Relaxed structures: Fe2Ni

Biaxial strain was applied to Fe2Ni in the (001) plane. Positive strain is tensile. The atoms and the rest of the lattice relaxed, so that the only stress is the imposed one.

Fe2Ni (I4/mmm), -1.6% biaxial strain in the (001) plane, spin-polarized, relaxed in PBE (VASP):
{"group": "I4/mmm", "cell": {"a": 2.449, "c": 11.248}, "sites": [["Fe", "4e", 0, 0, 0.337], ["Ni", "2a", 0, 0, 0]]}

Fe2Ni (I4/mmm), -0.8% biaxial strain in the (001) plane, spin-polarized, relaxed in PBE (VASP):
{"group": "I4/mmm", "cell": {"a": 2.469, "c": 11.166}, "sites": [["Fe", "4e", 0, 0, 0.3371], ["Ni", "2a", 0, 0, 0]]}

Fe2Ni (I4/mmm), +0.8% biaxial strain in the (001) plane, spin-polarized, relaxed in PBE (VASP):
{"group": "I4/mmm", "cell": {"a": 2.509, "c": 11.009}, "sites": [["Fe", "4e", 0, 0, 0.3373], ["Ni", "2a", 0, 0, 0]]}

Fe2Ni (I4/mmm), +1.6% biaxial strain in the (001) plane, spin-polarized, relaxed in PBE (VASP):
{"group": "I4/mmm", "cell": {"a": 2.529, "c": 10.924}, "sites": [["Fe", "4e", 0, 0, 0.3374], ["Ni", "2a", 0, 0, 0]]}

Fe2Ni (I4/mmm), +1.6% biaxial strain in the (001) plane, other dimensions held, spin-polarized, relaxed in PBE (VASP):
{"group": "I4/mmm", "cell": {"a": 2.529, "c": 11.088}, "sites": [["Fe", "4e", 0, 0, 0.3375], ["Ni", "2a", 0, 0, 0]]}
